Crystal record: W2O3S3 (Cmm2)

W2O3S3 was derived from Mo2O3S3 (Cmm2; itself made from WO3 by substitution) by replacing Mo by W.

How was it computed?
The geometry is from PBE+D3(BJ) (420 eV cutoff) under symmetry constraints. Values from the machine-learned potential PET-OMat-S+D3(BJ) and r2SCAN+rVV10 follow a separate relaxation.

Computing times, on virtual CPUs of a shared Intel Xeon (Granite Rapids) server
Method | k-points | One run
PBE+D3(BJ) | 7×7×6 | 2.7 min on 1 CPU
r2SCAN+rVV10 | 7×7×6 | 2.1 min on 1 CPU
HSE06 | 4×4×4 | 3.1 min on 4 CPUs
PET-OMat-S+D3(BJ) | n/a | under 1 s on 1 CPU
One run is the wall time to compute the 8-atom cell from scratch, at fixed geometry with those k-points, plus any analysis of its bands, orbitals and charges, which differs between methods.

A machine-learned potential finds that this structure, once disturbed, distorts and gains at least 13 meV per atom. The formation energy's elemental references include the S8 molecule.

What does the calculation predict?
Property | Method and value
Formation energy (eV/atom) | PBE+D3(BJ) gives −1.080, r2SCAN+rVV10 gives −1.169
Volume per atom (Å³) | PBE+D3(BJ) gives 22.44, PET-OMat-S+D3(BJ) gives 24.18, r2SCAN+rVV10 gives 21.67

It has no band gap in PBE+D3(BJ).

What is known of its stability?
At 0 K, PET-OMat-S+D3(BJ) finds it unstable, with imaginary vibration at the zone centre (down to 31i cm⁻¹).

Where are the atoms?
The crystal is orthorhombic (Cmm2). Its primitive cell in JSON:
{"lattice_angstrom": [[3.5915, -4.5401, 0.0], [3.5915, 4.5401, 0.0], [0.0, 0.0, 5.5046]], "species": ["O", "O", "O", "S", "S", "S", "W", "W"], "fractional": [[0.5, 0.5, 0.4111], [0.7413, 0.7413, 0.9701], [0.2587, 0.2587, 0.9701], [0.0, 0.0, 0.5174], [0.2394, 0.7606, 0.065], [0.7606, 0.2394, 0.065], [0.0, 0.0, 0.9009], [0.5, 0.5, 0.1004]]}